Relaxed structures: NbSeI2

Biaxial strain was applied to a sheet of NbSeI2 in its plane. Positive strain is tensile. Only the atoms relaxed in the strained cells.

A sheet of NbSeI2, relaxed in PBEsol (GPAW):
8
Lattice="5.0462 0 0 0 7.4789 0 0 0 18.1578" pbc="T T F"
I 0.059 0 6.843
I 0.118 3.739 7.223
Nb 4.765 1.59 9.079
Se 2.471 1.735 9.079
Se 2.471 5.744 9.079
Nb 4.765 5.889 9.079
I 0.118 3.739 10.935
I 0.059 0 11.315

A sheet of NbSeI2, -2.4% biaxial strain in its plane, relaxed in PBEsol (GPAW):
8
Lattice="4.9252 0 0 0 7.2992 0 0 0 18.1578" pbc="T T F"
I 0.061 0 6.809
I 0.107 3.65 7.172
Nb 4.678 1.552 9.079
Se 2.391 1.719 9.079
Se 2.391 5.58 9.079
Nb 4.678 5.747 9.079
I 0.107 3.65 10.986
I 0.061 0 11.349

A sheet of NbSeI2, -1.2% biaxial strain in its plane, relaxed in PBEsol (GPAW):
8
Lattice="4.9858 0 0 0 7.389 0 0 0 18.1578" pbc="T T F"
I 0.06 0 6.825
I 0.114 3.694 7.199
Nb 4.721 1.57 9.079
Se 2.43 1.724 9.079
Se 2.43 5.664 9.079
Nb 4.721 5.819 9.079
I 0.114 3.694 10.959
I 0.06 0 11.333

A sheet of NbSeI2, +1.2% biaxial strain in its plane, relaxed in PBEsol (GPAW):
8
Lattice="5.1069 0 0 0 7.5684 0 0 0 18.1578" pbc="T T F"
I 0.059 0 6.86
I 0.119 3.784 7.243
Nb 4.81 1.61 9.079
Se 2.515 1.748 9.079
Se 2.515 5.82 9.079
Nb 4.81 5.959 9.079
I 0.119 3.784 10.914
I 0.059 0 11.298

A sheet of NbSeI2, +2.4% biaxial strain in its plane, relaxed in PBEsol (GPAW):
8
Lattice="5.1675 0 0 0 7.6582 0 0 0 18.1578" pbc="T T F"
I 0.059 0 6.878
I 0.118 3.829 7.262
Nb 4.855 1.631 9.079
Se 2.561 1.765 9.079
Se 2.561 5.894 9.079
Nb 4.855 6.027 9.079
I 0.118 3.829 10.896
I 0.059 0 11.28
